Computed properties of Ge3S2Se (P4/mmm)

Ge3S2Se was derived from Pb3S2Se (P4/mmm; itself made from PbS by substitution) by replacing Pb by Ge.

We optimised the atoms and lattice with plane-wave r2SCAN in our DFT code, keeping the symmetry. For comparison we relaxed it with PBEsol (our DFT code) and the machine-learned potential SevenNet-l3i5.

Computing times, on virtual CPUs of a shared AMD EPYC server
Method | k-points | One run
r2SCAN (our DFT code) | 7×7×2 | 49 s on 1 CPU
r2SCAN (VASP) | 7×7×2 | not given
PBEsol (our DFT code) | 7×7×2 | 27 s on 1 CPU
r2SCAN-L (VASP) | 7×7×2 | not given
revTPSS (VASP) | 7×7×2 | not given
HSE06 (VASP) | 4×4×1 | not given
SevenNet-l3i5 | n/a | under 1 s on 1 CPU
One run is the wall time to compute the 12-atom cell from scratch, at fixed geometry with those k-points, plus any analysis of its bands, orbitals and charges, which differs between methods. Semilocal runs correct the energies, forces and stresses of HSE06 (VASP) for a coarse k-mesh, and a single run's time leaves them out.

A machine-learned potential finds that this structure, once disturbed, distorts and gains at least 29 meV per atom. The formation energy's elemental references include the S8 molecule.

The crystal is tetragonal, P4/mmm (No. 123), with a = 3.875 Å, c = 16.405 Å. Its sites are S 2g (0, 0, 0.1641), 1b (0, 0, 1/2), 1c (1/2, 1/2, 0); Se 2h (1/2, 1/2, 0.3319); Ge 1a (0, 0, 0), 2h (1/2, 1/2, 0.1616), 2g (0, 0, 0.3332), 1d (1/2, 1/2, 1/2).

Method | Formation energy (eV/atom) | Volume per atom (Å³) | Highest TO phonon at Γ (cm⁻¹)
r2SCAN | −0.139 | 20.53 | n/a
PBEsol | −0.259 | 19.88 | 232
SevenNet-l3i5 | −0.183 | 21.20 | 208

It has no band gap in r2SCAN. It has none in HSE06 either.

The polar vibrations of monochalcogenides of Ge, Sn or Pb are sensitive to the pseudopotential, the basis and, with a narrow gap or none, the k-mesh. Under one functional, two programs can differ on them by tens of cm⁻¹, and even on whether the cell is stable, so a difference between methods needn't come from the functional. At 0 K, PBEsol finds it unstable, with imaginary vibration at the zone centre (down to 103i cm⁻¹).